Relaxed structures: Sr2LaNbN4

One point defect at a time was put into Sr2LaNbN4: N vacancy (site 1 of 3); Nb vacancy. The perfect cell has 32 atoms. Its lattice was held, and the atoms relaxed.

Sr2LaNbN4 (Pmn21), relaxed in HSE06:
{"group": "Pmn2_1", "cell": {"a": 7.725, "b": 7.071, "c": 5.669}, "sites": [["La", "2a", 0, 0.3617, 0.4957], ["N", "2a", 0, 0.4051, 0.0622], ["N", "2a", 0, 0.6662, 0.6352], ["N", "4b", 0.2186, 0.8047, 0.0491], ["Nb", "2a", 0, 0.6731, 0.9728], ["Sr", "4b", 0.2453, 0.1669, 0.002]]}

Sr2LaNbN4 (Pmn21), relaxed in PBEsol:
{"group": "Pmn2_1", "cell": {"a": 7.723, "b": 7.086, "c": 5.538}, "sites": [["La", "2a", 0, 0.3609, 0.5008], ["N", "2a", 0, 0.4031, 0.0557], ["N", "2a", 0, 0.6675, 0.6293], ["N", "4b", 0.2205, 0.8054, 0.047], ["Nb", "2a", 0, 0.6736, 0.9755], ["Sr", "4b", 0.2447, 0.1656, 0.0064]]}

A neutral N vacancy (site 1 of 3) in Sr2LaNbN4 (Pmn21), 32-atom cell, spin-polarized, relaxed in HSE06:
31
Lattice="0 7.0706 5.6693 0 -7.0706 5.6693 7.7246 0 5.6693" pbc="T T T"
N 0 2.359 2.067
Sr 1.984 1.191 2.794
La 0 -2.522 2.946
N 3.884 -2.35 4.895
N 1.722 1.342 5.327
N 0 -2.85 5.423
Sr 1.924 -1.167 5.65
Sr 5.807 -1.113 5.666
La 3.847 2.578 5.706
Nb 0 -4.766 5.843
Nb 0 2.031 5.851
N 0 2.439 7.686
N 3.896 -4.218 8.161
N 2.199 -1.399 8.188
N 5.571 -1.388 8.236
N 3.829 2.853 8.161
N 2.153 5.683 8.236
La 0 -2.504 8.377
Sr 1.938 1.161 8.534
Sr 5.741 1.191 8.464
Nb 3.875 -2.323 8.654
Nb 3.849 4.748 8.654
N 3.841 -2.35 10.564
N 6.002 1.342 10.997
N 6.004 -5.658 11.093
N 1.721 1.412 11.093
Sr 5.801 -1.167 11.319
Sr 1.917 -1.113 11.335
La 3.878 2.578 11.375
N 5.526 -1.399 13.857
Sr 5.787 1.161 14.204

A neutral N vacancy (site 1 of 3) in Sr2LaNbN4 (Pmn21), 32-atom cell, spin-polarized, relaxed in PBEsol:
31
Lattice="0 7.0856 5.538 0 -7.0856 5.538 7.7228 0 5.538" pbc="T T T"
N 0 2.326 2.056
Sr 1.997 1.173 2.709
La 0 -2.512 2.886
N 3.874 -2.356 4.823
N 1.73 1.348 5.222
N 0 -2.84 5.384
Sr 1.924 -1.15 5.512
Sr 5.814 -1.13 5.506
La 3.86 2.563 5.542
Nb 0 -4.792 5.693
Nb 0 2.089 5.662
N 0 2.49 7.499
N 3.886 -4.238 8.001
N 2.172 -1.386 8.047
N 3.837 2.848 8.001
La 0 -2.523 8.134
N 5.577 -1.387 8.059
N 2.145 5.699 8.059
Sr 5.726 1.173 8.247
Sr 1.93 1.177 8.285
Nb 3.87 -2.324 8.447
Nb 3.852 4.762 8.447
N 3.849 -2.356 10.361
N 6.003 -5.696 10.827
N 5.993 1.348 10.76
N 1.72 1.39 10.827
Sr 1.909 -1.13 11.044
Sr 5.799 -1.15 11.05
La 3.863 2.563 11.08
N 5.551 -1.386 13.585
Sr 5.793 1.177 13.823

A neutral N vacancy (site 1 of 3) in Sr2LaNbN4 (Pmn21), 32-atom cell, spin-polarized, relaxed in r2SCAN:
31
Lattice="0 7.1122 5.6406 0 -7.1122 5.6406 7.7673 0 5.6406" pbc="T T T"
N 0 2.366 2.072
Sr 2.001 1.192 2.77
La 0 -2.525 2.923
N 3.897 -2.367 4.888
N 1.739 1.346 5.306
N 0 -2.862 5.415
Sr 1.929 -1.169 5.621
Sr 5.839 -1.122 5.621
La 3.875 2.583 5.661
Nb 0 -4.797 5.807
Nb 0 2.042 5.809
N 0 2.473 7.65
N 3.914 -4.245 8.134
N 3.853 2.867 8.134
N 2.203 -1.401 8.172
N 5.6 -1.39 8.195
N 2.167 5.722 8.195
La 0 -2.523 8.333
Sr 5.766 1.192 8.41
Sr 1.949 1.174 8.468
Nb 3.897 -2.334 8.609
Nb 3.871 4.779 8.609
N 3.87 -2.367 10.529
N 6.028 1.346 10.947
N 6.041 -5.7 11.033
N 1.726 1.412 11.033
Sr 5.839 -1.169 11.262
Sr 1.928 -1.122 11.262
La 3.892 2.583 11.302
N 5.565 -1.401 13.813
Sr 5.818 1.174 14.109

A neutral Nb vacancy in Sr2LaNbN4 (Pmn21), 32-atom cell, spin-polarized, relaxed in HSE06:
31
Lattice="0 7.0706 5.6693 0 -7.0706 5.6693 7.7246 0 5.6693" pbc="T T T"
N 0 2.148 1.824
Sr 2.025 1.084 2.7
La 0 -2.534 3.078
N 3.862 -2.377 4.898
N 0 4.187 5.098
N 1.643 1.456 5.288
N 0 -2.255 5.53
N 5.437 1.09 5.546
Sr 5.849 -1.325 5.646
Sr 2.079 -0.976 5.705
La 3.761 2.55 5.687
Nb 0 2.376 5.795
N 0 2.435 7.761
N 3.853 -4.221 8.187
N 5.561 -1.436 8.235
N 3.872 2.85 8.187
N 2.163 5.634 8.235
La 0 -2.525 8.253
N 2.163 -1.352 8.262
Sr 5.7 1.084 8.369
Sr 1.963 1.228 8.61
Nb 3.858 -2.328 8.67
Nb 3.867 4.743 8.67
N 3.863 -2.377 10.567
N 6.082 1.456 10.957
N 2.288 1.09 11.215
Sr 1.876 -1.325 11.316
Sr 5.645 -0.976 11.374
La 3.963 2.55 11.357
N 5.562 -1.352 13.931
Sr 5.761 1.228 14.28

A neutral Nb vacancy in Sr2LaNbN4 (Pmn21), 32-atom cell, spin-polarized, relaxed in PBEsol:
31
Lattice="0 7.0856 5.538 0 -7.0856 5.538 7.7228 0 5.538" pbc="T T T"
Sr 1.935 1.156 2.542
La 0 -2.582 3.103
N 3.87 -2.375 4.834
N 0 4.19 5.022
N 1.651 1.471 5.165
N 0 -2.27 5.475
Sr 5.88 -1.325 5.519
Sr 2.069 -0.961 5.528
N 5.416 1.066 5.451
La 3.754 2.533 5.522
Nb 0 2.375 5.689
N 0 -4.763 7.096
N 0 2.394 7.641
N 3.872 -4.244 8.049
La 0 -2.593 7.951
N 2.185 -1.368 8.049
N 3.851 2.842 8.049
N 5.604 -1.422 8.11
Sr 5.788 1.156 8.08
N 2.118 5.664 8.11
Sr 1.97 1.18 8.432
Nb 3.874 -2.329 8.458
Nb 3.849 4.757 8.458
N 3.853 -2.375 10.372
N 6.072 1.471 10.703
N 2.307 1.066 10.989
Sr 1.843 -1.325 11.057
Sr 5.654 -0.961 11.066
La 3.968 2.533 11.06
N 5.538 -1.368 13.587
Sr 5.753 1.18 13.97

A neutral Nb vacancy in Sr2LaNbN4 (Pmn21), 32-atom cell, spin-polarized, relaxed in r2SCAN:
31
Lattice="0 7.1122 5.6406 0 -7.1122 5.6406 7.7673 0 5.6406" pbc="T T T"
N 0 2.181 1.756
Sr 2.007 1.111 2.656
La 0 -2.557 3.075
N 3.898 -2.384 4.895
N 0 4.21 5.106
N 1.66 1.474 5.276
N 0 -2.257 5.514
N 5.444 1.076 5.536
Sr 5.904 -1.323 5.612
La 3.78 2.563 5.64
Sr 2.093 -0.973 5.653
Nb 0 2.389 5.78
N 0 2.436 7.749
N 3.882 -4.246 8.169
La 0 -2.582 8.159
N 2.174 -1.368 8.211
N 5.596 -1.434 8.217
N 3.885 2.866 8.169
N 2.171 5.678 8.217
Sr 5.761 1.111 8.297
Nb 3.878 -2.337 8.621
Sr 1.978 1.217 8.561
Nb 3.889 4.775 8.621
N 3.869 -2.384 10.535
N 6.107 1.474 10.917
N 2.323 1.076 11.177
Sr 1.864 -1.323 11.253
Sr 5.674 -0.973 11.293
La 3.987 2.563 11.281
N 5.593 -1.368 13.851
Sr 5.789 1.217 14.201
